Relaxed structures: YPt4Ga2Al

In YPt4Ga2Al, one Pt atom in 16 (4-fold site) was replaced by Zn or Pd. All runs used one cell of 32 atoms, in which the atoms and the lattice relaxed.

YPt4Ga2Al (R-3m), relaxed in r2SCAN (VASP):
{"group": "R-3m", "cell": {"a": 4.266, "c": 25.705}, "sites": [["Al", "3b", 0, 0, 0.5], ["Ga", "6c", 0, 0, 0.2486], ["Pt", "6c", 0, 0, 0.1359], ["Pt", "6c", 0, 0, 0.4036], ["Y", "3a", 0, 0, 0]]}

YPt4Ga2Al (R-3m), relaxed in PBEsol (VASP):
{"group": "R-3m", "cell": {"a": 4.264, "c": 25.228}, "sites": [["Al", "3b", 0, 0, 0.5], ["Ga", "6c", 0, 0, 0.2496], ["Pt", "6c", 0, 0, 0.1351], ["Pt", "6c", 0, 0, 0.4025], ["Y", "3a", 0, 0, 0]]}

Zn substituting for Pt (4-fold site) in YPt4Ga2Al (R-3m), 1 in 16, relaxed in r2SCAN (VASP):
{"group": "R3m", "cell": {"a": 8.54, "c": 25.606}, "sites": [["Al", "3a", 0, 0, 0.0003], ["Al", "9b", 0.167, 0.3341, 0.3341], ["Ga", "3a", 0, 0, 0.2546], ["Ga", "3a", 0, 0, 0.7502], ["Ga", "9b", 0.1668, 0.3337, 0.5848], ["Ga", "9b", 0.1677, 0.3354, 0.0801], ["Pt", "3a", 0, 0, 0.0971], ["Pt", "3a", 0, 0, 0.3632], ["Pt", "3a", 0, 0, 0.6361], ["Pt", "9b", 0.0004, 0.5002, 0.3648], ["Pt", "9b", 0.0005, 0.5003, 0.9042], ["Pt", "9b", 0.0089, 0.5045, 0.6352], ["Pt", "9b", 0.1668, 0.3335, 0.431], ["Y", "3a", 0, 0, 0.5005], ["Y", "9b", 0.1734, 0.3468, 0.8327], ["Zn", "3a", 0, 0, 0.8971]]}

Zn substituting for Pt (4-fold site) in YPt4Ga2Al (R-3m), 1 in 16, relaxed in PBEsol (VASP):
{"group": "R3m", "cell": {"a": 8.538, "c": 25.093}, "sites": [["Al", "3a", 0, 0, 0.9974], ["Al", "9b", 0.1676, 0.3352, 0.3348], ["Ga", "3a", 0, 0, 0.2548], ["Ga", "3a", 0, 0, 0.752], ["Ga", "9b", 0.1679, 0.3358, 0.0809], ["Ga", "9b", 0.1684, 0.3368, 0.5835], ["Pt", "3a", 0, 0, 0.0963], ["Pt", "3a", 0, 0, 0.3654], ["Pt", "3a", 0, 0, 0.6352], ["Pt", "9b", 0.0001, 0.5001, 0.9037], ["Pt", "9b", 0.0061, 0.503, 0.635], ["Pt", "9b", 0.1668, 0.3335, 0.6987], ["Pt", "9b", 0.167, 0.3341, 0.433], ["Y", "3a", 0, 0, 0.501], ["Y", "9b", 0.1757, 0.3513, 0.8327], ["Zn", "3a", 0, 0, 0.8909]]}

Pd substituting for Pt (4-fold site) in YPt4Ga2Al (R-3m), 1 in 16, relaxed in r2SCAN (VASP):
{"group": "R3m", "cell": {"a": 8.534, "c": 25.664}, "sites": [["Al", "3a", 0, 0, 0.9999], ["Al", "9b", 0.167, 0.334, 0.3334], ["Ga", "3a", 0, 0, 0.2531], ["Ga", "3a", 0, 0, 0.7513], ["Ga", "9b", 0.167, 0.334, 0.5848], ["Ga", "9b", 0.1671, 0.3341, 0.0811], ["Pd", "3a", 0, 0, 0.9039], ["Pt", "3a", 0, 0, 0.0964], ["Pt", "3a", 0, 0, 0.3637], ["Pt", "3a", 0, 0, 0.6355], ["Pt", "9b", 0, 0.5, 0.9034], ["Pt", "9b", 0.0003, 0.5001, 0.3642], ["Pt", "9b", 0.0021, 0.5011, 0.6354], ["Pt", "9b", 0.1667, 0.3334, 0.43], ["Y", "3a", 0, 0, 0.5], ["Y", "9b", 0.1702, 0.3404, 0.833]]}

Pd substituting for Pt (4-fold site) in YPt4Ga2Al (R-3m), 1 in 16, relaxed in PBEsol (VASP):
{"group": "R3m", "cell": {"a": 8.531, "c": 25.177}, "sites": [["Al", "3a", 0, 0, 0.0008], ["Al", "9b", 0.001, 0.5005, 0.9998], ["Ga", "3a", 0, 0, 0.2475], ["Ga", "3a", 0, 0, 0.7476], ["Ga", "9b", 0.001, 0.5005, 0.2514], ["Ga", "9b", 0.0012, 0.5006, 0.7497], ["Pd", "3a", 0, 0, 0.0979], ["Pt", "3a", 0, 0, 0.3652], ["Pt", "3a", 0, 0, 0.6354], ["Pt", "3a", 0, 0, 0.903], ["Pt", "9b", 0.0001, 0.5001, 0.0975], ["Pt", "9b", 0.0001, 0.5001, 0.902], ["Pt", "9b", 0.1668, 0.3336, 0.9683], ["Pt", "9b", 0.1677, 0.3355, 0.6986], ["Y", "3a", 0, 0, 0.4999], ["Y", "9b", 0.008, 0.504, 0.5004]]}
